Relaxed structures: Sr2HfMnO6

A uniaxial stress strained Sr2HfMnO6 along [001]. Positive strain is tensile. The atoms and the rest of the lattice relaxed, so that the only stress is the imposed one.

Sr2HfMnO6 (P4/mmm), -1% uniaxial strain along [001], spin-polarized, not the ground state, relaxed in PBE (VASP):
{"group": "P4/mmm", "cell": {"a": 4.046, "c": 7.812}, "sites": [["Hf", "1c", 0.5, 0.5, 0], ["Mn", "1d", 0.5, 0.5, 0.5], ["O", "2e", 0, 0.5, 0.5], ["O", "2f", 0, 0.5, 0], ["O", "2h", 0.5, 0.5, 0.2643], ["Sr", "2g", 0, 0, 0.2671]]}

Sr2HfMnO6 (P4/mmm), -2% uniaxial strain along [001], spin-polarized, not the ground state, relaxed in PBE (VASP):
{"group": "P4/mmm", "cell": {"a": 4.054, "c": 7.733}, "sites": [["Hf", "1c", 0.5, 0.5, 0], ["Mn", "1d", 0.5, 0.5, 0.5], ["O", "2e", 0, 0.5, 0.5], ["O", "2f", 0, 0.5, 0], ["O", "2h", 0.5, 0.5, 0.2642], ["Sr", "2g", 0, 0, 0.2665]]}

Sr2HfMnO6 (P4/mmm), -3% uniaxial strain along [001], spin-polarized, not the ground state, relaxed in PBE (VASP):
{"group": "P4/mmm", "cell": {"a": 4.063, "c": 7.654}, "sites": [["Hf", "1c", 0.5, 0.5, 0], ["Mn", "1d", 0.5, 0.5, 0.5], ["O", "2e", 0, 0.5, 0.5], ["O", "2f", 0, 0.5, 0], ["O", "2h", 0.5, 0.5, 0.2642], ["Sr", "2g", 0, 0, 0.266]]}

Sr2HfMnO6 (P4/mmm), -3% uniaxial strain along [001], other dimensions held, spin-polarized, not the ground state, relaxed in PBE (VASP):
{"group": "P4/mmm", "cell": {"a": 4.037, "c": 7.654}, "sites": [["Hf", "1c", 0.5, 0.5, 0], ["Mn", "1d", 0.5, 0.5, 0.5], ["O", "2e", 0, 0.5, 0.5], ["O", "2f", 0, 0.5, 0], ["O", "2h", 0.5, 0.5, 0.2642], ["Sr", "2g", 0, 0, 0.2658]]}
